Trigonal Li3CaRu2Ga6 from first principles

Li3CaRu2Ga6 was built from Ca2RuGa3 (R-3m) by replacing 75% of the Ca by Li in an ordered pattern.

Method
We optimised the atoms and lattice with plane-wave r2SCAN, keeping the symmetry. For comparison we relaxed it with the hybrid HSE06, PBEsol and the machine-learned potential PET-OMat-S.

Computing times, on virtual CPUs of a shared AMD EPYC server
Method | k-points | One run
r2SCAN | 7×7×7 | 2.2 min on 1 CPU
PBEsol | 7×7×7 | 78 s on 1 CPU
HSE06 | 7×7×7 | 86 s on 12 CPUs
PET-OMat-S | n/a | under 1 s on 1 CPU
One run is the wall time to compute the 12-atom cell from scratch, at fixed geometry with those k-points, plus any analysis of its bands, orbitals and charges, which differs between methods.

HSE06 tends to make a metal's bands too wide and its moments too large, so a GGA is often nearer to measurement. The density of states is a broadened average over interpolated bands, and can be 20% or more from the value at the Fermi level itself.

Properties
Property | r2SCAN | HSE06 | PBEsol | PET-OMat-S
Formation energy (eV/atom) | −0.364 | −0.373 | −0.335 | −0.326
Volume per atom (Å³) | 16.79 | 16.87 | 16.56 | 17.30
Bulk modulus (GPa) | n/a | n/a | 85 | 77
Density of states within 0.4 eV of E_F (states/eV per atom) | 0.40 | 0.32 | 0.42 | n/a
Shear modulus (GPa) | n/a | n/a | 50 | 39
Debye temperature from elasticity (K) | n/a | n/a | 383 | 343

It has no band gap in r2SCAN, and the states at the Fermi level are mainly Ga p and Ru d. It has none in HSE06 either.

Stability
At 0 K, r2SCAN finds no imaginary vibration at the zone centre. Its r2SCAN energy of mixing from Ca2RuGa3 and Li2RuGa3 in the R-3m structure is +5 meV/atom.

Structure
The crystal is trigonal (R3m). Its primitive cell in extended XYZ format, in Å:
12
Lattice="-5.3878 0 0 2.6939 -4.666 0 -2.6939 -1.5553 8.0132" pbc="T T T"
Li -2.694 -4.666 4.365
Li -2.694 -1.555 0.455
Li -2.694 -1.555 3.589
Ca -2.694 -4.666 7.518
Ga -5.388 -1.519 2.076
Ga 0 -4.67 5.97
Ga -1.378 -3.906 2.076
Ga -4.037 -2.331 5.97
Ga -4.009 -3.906 2.076
Ga -1.351 -2.331 5.97
Ru -2.694 -1.555 8.013
Ru -5.388 -3.111 4.008